Relaxed structures: CaFe2Al3

One point defect at a time was put into CaFe2Al3: Al vacancy (7-fold site); Fe vacancy; Al-on-Fe antisite. The perfect cell has 24 atoms. Its lattice was held, and the atoms relaxed.

CaFe2Al3 (Cmcm), spin-polarized, relaxed in r2SCAN:
{"group": "Cmcm", "cell": {"a": 9.958, "b": 8.332, "c": 5.06}, "sites": [["Al", "4c", 0, 0.4574, 0.25], ["Al", "8g", 0.2012, 0.2354, 0.25], ["Ca", "4c", 0, 0.1544, 0.75], ["Fe", "8e", 0.215, 0.5, 0]]}

A neutral Al vacancy (7-fold site) in CaFe2Al3 (Cmcm), 24-atom cell, spin-polarized, relaxed in r2SCAN:
23
Lattice="0 -8.3324 0 4.979 4.1662 5.0598 -4.979 -4.1662 5.0598" pbc="T T T"
Ca -0.114 -7.017 1.265
Al 0.01 -3.832 1.265
Fe -2.138 -4.221 2.535
Fe 2.149 -4.173 2.531
Al -2.986 -10.567 3.794
Al -1.983 -6.382 3.814
Al 1.993 -6.401 3.796
Al 0.008 -4.52 3.807
Al 2.996 -2.215 3.776
Ca 0.026 -1.261 3.867
Fe 2.17 -4.169 5.033
Fe -2.83 -8.34 5.059
Fe -2.141 -4.182 5.064
Fe 2.841 -0.055 5.054
Ca -0.034 -6.921 6.325
Al -3.006 -6.132 6.325
Al 0.036 -3.72 6.325
Al -2.056 -1.982 6.325
Al 2.992 2.182 6.325
Fe -2.141 -4.182 7.586
Fe 2.17 -4.169 7.616
Al 0.008 -4.52 8.842
Ca 0.026 -1.261 8.783

A neutral Al vacancy (7-fold site) in CaFe2Al3 (Cmcm), 24-atom cell, spin-polarized, relaxed in PBEsol:
23
Lattice="0 -8.0655 0 4.8602 4.0328 5.0746 -4.8602 -4.0328 5.0746" pbc="T T T"
Ca -0.209 -6.816 1.269
Al 0.016 -3.771 1.269
Fe -2.069 -4.105 2.509
Fe 2.079 -4.039 2.545
Al -2.892 -10.254 3.791
Al -1.962 -6.185 3.818
Al 1.968 -6.221 3.821
Al 0.011 -4.321 3.817
Al 2.898 -2.152 3.793
Ca 0.025 -1.187 3.893
Fe -2.781 -8.072 5.067
Fe 2.11 -4.056 5.054
Fe -2.039 -4.047 5.095
Fe 2.791 -0.072 5.103
Ca -0.023 -6.684 6.343
Al -2.943 -5.918 6.343
Al 0.086 -3.591 6.343
Al -2.071 -1.917 6.343
Al 2.94 2.121 6.343
Fe 2.11 -4.056 7.633
Fe -2.039 -4.047 7.591
Ca 0.025 -1.187 8.793
Al 0.011 -4.321 8.869

A neutral Fe vacancy in CaFe2Al3 (Cmcm), 24-atom cell, spin-polarized, relaxed in r2SCAN:
23
Lattice="0 -8.3324 0 4.979 4.1662 5.0598 -4.979 -4.1662 5.0598" pbc="T T T"
Ca -0.031 -6.972 1.238
Al 0.023 -3.734 1.244
Fe -2.144 -4.167 2.449
Fe 2.154 -4.149 2.544
Al -1.936 -6.398 3.742
Ca 0.043 -1.193 3.722
Al -2.907 -10.595 3.813
Al 1.913 -6.375 3.789
Al -0.073 -4.475 3.766
Al 2.974 -2.211 3.825
Fe -2.786 -8.332 5.06
Fe 2.022 -4.166 5.06
Fe 2.853 0 5.06
Al -2.907 -6.07 6.306
Al 1.913 -1.957 6.33
Al 2.974 2.211 6.294
Ca 0.043 -7.139 6.397
Al -0.073 -3.857 6.353
Al -1.936 -1.934 6.377
Fe 2.154 -4.184 7.575
Fe -2.144 -4.165 7.671
Al 0.023 -4.599 8.876
Ca -0.031 -1.361 8.882

A neutral Fe vacancy in CaFe2Al3 (Cmcm), 24-atom cell, spin-polarized, relaxed in PBEsol:
23
Lattice="0 -8.0655 0 4.8602 4.0328 5.0746 -4.8602 -4.0328 5.0746" pbc="T T T"
Ca -0.054 -6.738 1.235
Al 0.073 -3.612 1.233
Fe -2.055 -4.067 2.402
Fe 2.078 -4.012 2.559
Al -1.937 -6.177 3.731
Al -0.112 -4.231 3.747
Ca 0.055 -1.108 3.702
Al -2.766 -10.328 3.814
Al 1.848 -6.16 3.824
Al 2.893 -2.173 3.833
Fe -2.699 -8.066 5.075
Fe 1.881 -4.033 5.075
Fe 2.843 0 5.075
Al -2.766 -5.803 6.335
Al 1.848 -1.906 6.325
Al 2.893 2.173 6.316
Ca 0.055 -6.957 6.448
Al -0.112 -3.835 6.402
Al -1.937 -1.889 6.419
Fe 2.078 -4.053 7.59
Fe -2.055 -3.998 7.747
Al 0.073 -4.454 8.916
Ca -0.054 -1.328 8.914

A neutral Al-on-Fe antisite in CaFe2Al3 (Cmcm), 24-atom cell, spin-polarized, relaxed in r2SCAN:
24
Lattice="0 -8.3324 0 4.979 4.1662 5.0598 -4.979 -4.1662 5.0598" pbc="T T T"
Ca -0.006 -6.958 1.254
Al -0.013 -3.794 1.262
Fe -2.141 -4.169 2.546
Fe 2.149 -4.172 2.556
Al -2.996 -10.454 3.715
Al -1.94 -6.457 3.741
Al 0.04 -4.55 3.749
Al 1.988 -6.389 3.787
Al 2.985 -2.208 3.803
Ca 0.007 -1.269 3.77
Fe -2.832 -8.332 5.06
Al -2.25 -4.166 5.06
Fe 2.104 -4.166 5.06
Fe 2.833 0 5.06
Ca 0.007 -7.063 6.349
Al 1.988 -1.943 6.332
Al 2.985 2.208 6.317
Al -2.996 -6.211 6.404
Al 0.04 -3.782 6.37
Al -1.94 -1.875 6.378
Fe -2.141 -4.163 7.574
Fe 2.149 -4.161 7.564
Al -0.013 -4.539 8.858
Ca -0.006 -1.374 8.865

A neutral Al-on-Fe antisite in CaFe2Al3 (Cmcm), 24-atom cell, spin-polarized, relaxed in PBEsol:
24
Lattice="0 -8.0655 0 4.8602 4.0328 5.0746 -4.8602 -4.0328 5.0746" pbc="T T T"
Ca -0.021 -6.779 1.26
Al -0.004 -3.731 1.271
Fe -2.064 -4.031 2.577
Fe 2.076 -4.042 2.586
Al -2.926 -10.11 3.705
Al -1.884 -6.285 3.744
Al 1.922 -6.215 3.797
Al 0.036 -4.368 3.762
Al 2.929 -2.152 3.822
Ca 0.016 -1.199 3.792
Fe -2.78 -8.066 5.075
Al -2.218 -4.033 5.075
Fe 2.041 -4.033 5.075
Fe 2.796 0 5.075
Al 2.929 2.152 6.327
Ca 0.016 -6.867 6.357
Al -2.926 -6.021 6.444
Al 0.036 -3.698 6.387
Al 1.922 -1.851 6.352
Al -1.884 -1.781 6.405
Fe -2.064 -4.034 7.572
Fe 2.076 -4.024 7.563
Al -0.004 -4.335 8.879
Ca -0.021 -1.287 8.889
